HfTi2SnS8 (C2/m)

The starting structure is that of SnS2 (Fd-3m), with 1/2 of the Sn replaced by Ti and 1/4 of the Sn replaced by Hf in one ordered arrangement.

We optimised the atoms and lattice with plane-wave PBE in VASP, keeping the symmetry. We then ran SCAN (VASP) on the result. For comparison we relaxed it with the machine-learned potential PET-OMAD-S.

Computing times, on virtual CPUs of a shared server
Method | k-points | One run
PBE (VASP) | 5×5×5 | 4.6 min on 2 CPUs
SCAN (VASP) | 5×5×5 | 2.8 min on 8 CPUs
PET-OMAD-S | n/a | under 1 s on 1 CPU
One run is the wall time to compute the 12-atom cell from scratch, at fixed geometry with those k-points, plus any analysis of its bands, orbitals and charges, which differs between methods.

The density of states is a broadened average over interpolated bands, and can be 20% or more from the value at the Fermi level itself. The formation energy's elemental references include the S8 molecule.

Property | Method and value
Formation energy (eV/atom) | PBE gives −1.069, PET-OMAD-S gives −1.137
Volume per atom (Å³) | PBE gives 22.09, PET-OMAD-S gives 20.75
Bulk modulus (GPa) | PET-OMAD-S gives 44
Density of states within 0.4 eV of E_F (states/eV per atom) | PBE gives 0.20, SCAN gives 0.13

It has no band gap in PBE, and the states at the Fermi level are mainly S p and Ti d.

At 0 K, PET-OMAD-S finds no imaginary vibration at the zone centre.

The crystal is monoclinic (C2/m). Its primitive cell in POSCAR format:
HfTi2SnS8
1.0
6.2282 -3.4962 -0.0676
6.2282 3.4962 -0.0676
-4.2161 0 6.1327
S Ti Sn Hf
8 2 1 1
Direct
0.2464 0.2464 0.2271
0.7454 0.2366 0.2362
0.2366 0.7454 0.2362
0.2508 0.2508 0.7688
0.7536 0.7536 0.7729
0.2546 0.7634 0.7638
0.7634 0.2546 0.7638
0.7492 0.7492 0.2312
0 0.5 0
0.5 0 0
0.5 0.5 0.5
0.5 0.5 0